Trigonal BaSn2Bi2 from first principles

This crystal was derived from BaMg2Bi2 (P-3m1) by replacing Mg by Sn.

We optimised the atoms and lattice with plane-wave LDA in VASP, keeping the symmetry. For comparison we relaxed it with the machine-learned potential PET-OMat-S and LAK (VASP).

Computing times, on virtual CPUs of a shared server
Method | k-points | One run
LDA (VASP) | 8×8×4 | 2.1 min on 1 CPU
LAK (VASP) | 8×8×4 | 3.3 min on 4 CPUs
PET-OMat-S | n/a | under 1 s on 1 CPU
One run is the wall time to compute the 5-atom cell from scratch, at fixed geometry with those k-points, plus any analysis of its bands, orbitals and charges, which differs between methods.

The cell's proportions changed by 34% as it relaxed. The density of states is a broadened average over interpolated bands, and can be 20% or more from the value at the Fermi level itself.

Property | LDA | PET-OMat-S | LAK
Formation energy (eV/atom) | −0.326 | −0.288 | n/a
Volume per atom (Å³) | 34.81 | 38.86 | 41.28
Bulk modulus (GPa) | n/a | 24 | n/a
Density of states at E_F (states/eV per atom) | 0.50 | n/a | 0.44
Highest phonon at Γ (cm⁻¹) | 101 | 109 | n/a

It has no band gap in LDA, and the states at the Fermi level are mainly Sn p and Bi p. With 11×11×6 k-points in place of 8×8×4, LDA gives a density of states at E_F of 0.55 states/eV per atom.

At 0 K, LDA finds no imaginary vibration at the zone centre, though PET-OMat-S finds a vibration that is very soft or unstable.

Trigonal, P-3m1 (No. 164), with a = 5.432 Å, c = 6.812 Å
Sn 2d (2/3, 1/3, 0.291)
Ba 1a (0, 0, 0)
Bi 2d (1/3, 2/3, 0.264)